Ti3Co2RuSi3 (Amm2)

This crystal was derived from TiCoSi (P-62m) by replacing 33.3% of the Co by Ru in an ordered pattern.

How was it computed?
Structure relaxed by r2SCAN in the program VASP. Also run on that structure: the hybrid HSE06 (VASP). Relaxed separately: PBEsol (VASP) and the machine-learned potential SevenNet-0.

Computing times, on virtual CPUs of a shared Intel Xeon server
Method | k-points | One run
r2SCAN (VASP) | 6×6×9 | not given
r2SCAN (GPAW) | 6×6×9 | 3.1 min on 8 CPUs
PBEsol (VASP) | 6×6×9 | not given
SCAN (VASP) | 6×6×9 | not given
HSE06 (VASP) | 6×6×8 | not given
SevenNet-0 | n/a | under 1 s on 1 CPU
One run is the wall time to compute the 9-atom cell from scratch, at fixed geometry with those k-points, plus any analysis of its bands, orbitals and charges, which differs between methods. HSE06 (VASP) takes its exact exchange from every second k-point along each axis.

A machine-learned potential finds that this structure, once disturbed, distorts and gains at least 10 meV per atom. The properties listed below are for a state with no moment on Co. HSE06 tends to make a metal's bands too wide and its moments too large, so a GGA is often nearer to measurement. The density of states is a broadened average over interpolated bands, and can be 20% or more from the value at the Fermi level itself. A review of the runs doubts the density of states, as the average over energy may be far from the value at the Fermi level itself, and can even change the other way.

What does the calculation predict?
Formation energy (eV/atom): r2SCAN gives −0.789, PBEsol gives −0.861, SevenNet-0 gives −0.849
Volume per atom (Å³): r2SCAN gives 13.23, PBEsol gives 13.05, SevenNet-0 gives 13.47
Bulk modulus (GPa): SevenNet-0 gives 186
Density of states within 0.4 eV of E_F (states/eV per atom): r2SCAN gives 0.58, HSE06 gives 0.34, PBEsol gives 0.66

It has no band gap in r2SCAN, and the states at the Fermi level are mainly Co d and Ti d. It has none in HSE06 either.

What is known of its stability?
At 0 K, SevenNet-0 finds it unstable, with imaginary vibration in a supercell of 72 atoms (down to 50i cm⁻¹).

Where are the atoms?
{"space_group": "Amm2 (No. 38)", "abc_angstrom": [3.673, 10.448, 6.208], "angles": [90, 90, 90], "sites": [["Si", "2a", 0, 0, 0.0216], ["Si", "4e", 0.5, 0.1715, 0.4915], ["Ti", "2a", 0, 0, 0.4316], ["Ti", "4d", 0, 0.2868, 0.2772], ["Ru", "2b", 0.5, 0, 0.7594], ["Co", "4e", 0.5, 0.1227, 0.125]]}